Relaxed structures: TaSbO5

A uniaxial stress strained TaSbO5 along [010]. Positive strain is tensile. Indices refer to the conventional cell of the ordered crystal (Amm2). The atoms and the rest of the lattice relaxed, so that the only stress is the imposed one.

TaSbO5 (Amm2), -0.8% uniaxial strain along [010], relaxed in PBEsol (VASP):
{"group": "Amm2", "cell": {"a": 3.842, "b": 3.832, "c": 13.078}, "sites": [["O", "2a", 0, 0, 0.3111], ["O", "2a", 0, 0, 0.6885], ["O", "2a", 0, 0, 0.9999], ["O", "2b", 0.5, 0, 0.1438], ["O", "2b", 0.5, 0, 0.8503], ["Sb", "2a", 0, 0, 0.149], ["Ta", "2a", 0, 0, 0.8574]]}

TaSbO5 (Amm2), -1.6% uniaxial strain along [010], relaxed in PBEsol (VASP):
{"group": "Amm2", "cell": {"a": 3.843, "b": 3.801, "c": 13.128}, "sites": [["O", "2a", 0, 0, 0.3105], ["O", "2a", 0, 0, 0.689], ["O", "2a", 0, 0, 0.9999], ["O", "2b", 0.5, 0, 0.1433], ["O", "2b", 0.5, 0, 0.8511], ["Sb", "2a", 0, 0, 0.1484], ["Ta", "2a", 0, 0, 0.8579]]}

TaSbO5 (Amm2), -2.4% uniaxial strain along [010], relaxed in PBEsol (VASP):
{"group": "Amm2", "cell": {"a": 3.845, "b": 3.77, "c": 13.179}, "sites": [["O", "2a", 0, 0, 0.3099], ["O", "2a", 0, 0, 0.6896], ["O", "2a", 0, 0, 0.9999], ["O", "2b", 0.5, 0, 0.1427], ["O", "2b", 0.5, 0, 0.8518], ["Sb", "2a", 0, 0, 0.1477], ["Ta", "2a", 0, 0, 0.8583]]}

TaSbO5 (Amm2), -2.4% uniaxial strain along [010], other dimensions held, relaxed in PBEsol (VASP):
{"group": "Amm2", "cell": {"a": 3.841, "b": 3.77, "c": 13.029}, "sites": [["O", "2a", 0, 0, 0.0001], ["O", "2a", 0, 0, 0.3103], ["O", "2a", 0, 0, 0.6888], ["O", "2b", 0.5, 0, 0.1437], ["O", "2b", 0.5, 0, 0.8512], ["Sb", "2a", 0, 0, 0.1483], ["Ta", "2a", 0, 0, 0.8577]]}
